Zr3Nb3Ir2 (Pmm2)

This crystal was modelled from Ti3Nb3Ir2 (Pmm2) by replacing Ti by Zr.

Our DFT code relaxed the cell in r2SCAN, with our DFT code's soft PAW datasets, plane waves to 500 eV, Gaussian smearing of 0.1 eV. A copy was also relaxed with the hybrid HSE06 (our DFT code), PBEsol (our DFT code) and the machine-learned potential PET-OMat-S.

Computing times, on virtual CPUs of a shared AMD EPYC server
Method | k-points | One run
r2SCAN (our DFT code) | 7×7×7 | 98 s on 1 CPU
PBEsol (our DFT code) | 7×7×7 | 66 s on 1 CPU
r2SCAN-L (VASP) | 7×7×7 | not given
r2SCAN+D3(BJ)-ATM+SOC (our DFT code) | 7×7×7 | 2.5 min on 2 CPUs
HSE06 (our DFT code) | 6×6×6 | 2.1 min on 6 CPUs
HISS (our DFT code) | 6×6×6 | 2.2 min on 6 CPUs
PET-OMat-S | n/a | under 1 s on 1 CPU
PBEsol+DMFT (w2dynamics) | 8×6×6 | not given
One run is the wall time to compute the 8-atom cell from scratch, at fixed geometry with those k-points, plus any analysis of its bands, orbitals and charges, which differs between methods. DMFT's k-points and times are for primitive cells, which can have fewer atoms, and one run covers its bands and all the iterations of its loop.

HSE06 tends to make a metal's bands too wide and its moments too large, so a GGA is often nearer to measurement. The density of states is a broadened average over interpolated bands, and can be 20% or more from the value at the Fermi level itself.

The crystal is orthorhombic (Pmm2). Its primitive cell in POSCAR format:
Zr3Nb3Ir2
1.0
5.3113 0 0
0 5.2291 0
0 0 5.2663
Zr Nb Ir
3 3 2
Direct
0 0 0.9972
0.2522 0.5 0.2509
0.7478 0.5 0.2509
0 0 0.5046
0.5 0.2486 0.7496
0.5 0.7514 0.7496
0 0.5 0.7462
0.5 0 0.2537

Property | r2SCAN | HSE06 | PBEsol | PET-OMat-S
Formation energy (eV/atom) | −0.470 | −0.495 | −0.434 | −0.429
Volume per atom (Å³) | 18.28 | 18.10 | 17.82 | 18.57
Bulk modulus (GPa) | 186 | 191 | 193 | 173
Density of states at E_F (states/eV per atom) | 0.82 | 0.62 | 0.82 | n/a
Shear modulus (GPa) | 62 | 58 | 67 | 62
Debye temperature from elasticity (K) | 307 | 296 | 318 | 307
Highest phonon at Γ (cm⁻¹) | n/a | 280 | 283 | 278

It has no band gap in r2SCAN, and the states at the Fermi level are mainly Zr d and Nb d. It has none in HSE06 or HISS either. Dynamical mean-field theory (PBEsol+DMFT in w2dynamics; U = 3 eV and J = 0.48 eV on Nb d) describes the paramagnet at 600 K. Such results depend on U and J. The paramagnet is a Fermi liquid. It has a mass enhancement of 1.0 and no large unscreened d moment.

At 0 K, PBEsol finds no imaginary vibration at the zone centre.